Relaxed structures: CdZnTe2

In strained CdZnTe2, one Zn atom in 9 was replaced by B or Al. All runs used one cell of 36 atoms, in which the atoms and the lattice normal to the strained plane relaxed.

CdZnTe2 (P3m1), under +1.5% of biaxial strain in the (0001) plane, relaxed in PBEsol (VASP):
{"group": "P3m1", "cell": {"a": 4.476, "c": 7.271}, "sites": [["Cd", "1c", "2/3", "1/3", 0.4965], ["Te", "1b", "1/3", "2/3", 0.6401], ["Te", "1c", "2/3", "1/3", 0.1104], ["Zn", "1b", "1/3", "2/3", 0.0029]]}

B substituting for Zn in CdZnTe2 (P3m1), under +1.5% of biaxial strain in the (0001) plane, 1 in 9, spin-polarized, relaxed in PBEsol (VASP):
{"group": "R3m", "cell": {"a": 13.428, "c": 21.589}, "sites": [["B", "3a", 0, 0, 0.7779], ["Cd", "9b", 0.1086, 0.2173, 0.9398], ["Cd", "9b", 0.1107, 0.2214, 0.6142], ["Cd", "9b", 0.1109, 0.2217, 0.2761], ["Te", "3a", 0, 0, 0.3246], ["Te", "3a", 0, 0, 0.6699], ["Te", "3a", 0, 0, 0.9925], ["Te", "9b", 0.0996, 0.1992, 0.8091], ["Te", "9b", 0.1103, 0.2207, 0.4837], ["Te", "9b", 0.1104, 0.5552, 0.8136], ["Te", "18c", 0.0025, 0.3333, 0.9901], ["Zn", "3a", 0, 0, 0.1145], ["Zn", "3a", 0, 0, 0.4462], ["Zn", "18c", 0.0033, 0.3348, 0.4458]]}

Al substituting for Zn in CdZnTe2 (P3m1), under +1.5% of biaxial strain in the (0001) plane, 1 in 9, relaxed in PBEsol (VASP):
{"group": "R3m", "cell": {"a": 13.428, "c": 21.834}, "sites": [["Al", "3a", 0, 0, 0.7813], ["Cd", "9b", 0.1086, 0.5543, 0.2776], ["Cd", "9b", 0.1103, 0.2207, 0.2756], ["Cd", "9b", 0.1107, 0.5553, 0.6105], ["Te", "3a", 0, 0, 0.3249], ["Te", "3a", 0, 0, 0.6591], ["Te", "3a", 0, 0, 0.99], ["Te", "9b", 0.1079, 0.5539, 0.4808], ["Te", "9b", 0.1105, 0.221, 0.4821], ["Te", "9b", 0.1107, 0.2215, 0.1472], ["Te", "18c", 0.0005, 0.3322, 0.3243], ["Zn", "3a", 0, 0, 0.1111], ["Zn", "3a", 0, 0, 0.4458], ["Zn", "18c", 0.0041, 0.3357, 0.1118]]}
